Ag2CuAlTe4 (I-4)

This crystal was built from Ag2CuAlSe4 (I-4) by replacing Se by Te.

How was it computed?
Structure relaxed by r2SCAN in the program VASP. Relaxed separately: PBEsol (VASP) and the machine-learned potential PET-MAD-S 1.6.

Computing times, on virtual CPUs of a shared Intel Xeon server
Method | k-points | One run
r2SCAN (VASP) | 8×8×8 | not given
r2SCAN (GPAW) | 8×8×8 | 7.3 min on 8 CPUs
PBEsol (VASP) | 8×8×8 | not given
TM (VASP) | 8×8×8 | not given
PET-MAD-S 1.6 | n/a | under 1 s on 1 CPU
One run is the wall time to compute the 8-atom cell from scratch, at fixed geometry with those k-points, plus any analysis of its bands, orbitals and charges, which differs between methods.

The density of states is a broadened average over interpolated bands, and can be 20% or more from the value at the Fermi level itself.

Where are the atoms?
The crystal is tetragonal, I-4 (No. 82), with a = 6.205 Å, c = 12.129 Å. Its sites are Al 2c (0, 1/2, 1/4); Cu 2b (0, 0, 1/2); Te 8g (0.228, 0.244, 0.3776); Ag 2a (0, 0, 0), 2d (1/2, 0, 1/4).

What does the calculation predict?
Property | Method and value
Formation energy (eV/atom) | r2SCAN gives −0.212, PBEsol gives −0.110, PET-MAD-S 1.6 gives −0.229
Volume per atom (Å³) | r2SCAN gives 29.19, PBEsol gives 28.36, PET-MAD-S 1.6 gives 29.20
Bulk modulus (GPa) | PET-MAD-S 1.6 gives 49
Density of states at E_F (states/eV per atom) | r2SCAN gives 0.69, PBEsol gives 0.65

It has no band gap in r2SCAN.

What is known of its stability?
At 0 K, PET-MAD-S 1.6 finds no imaginary vibration in a supercell of 64 atoms.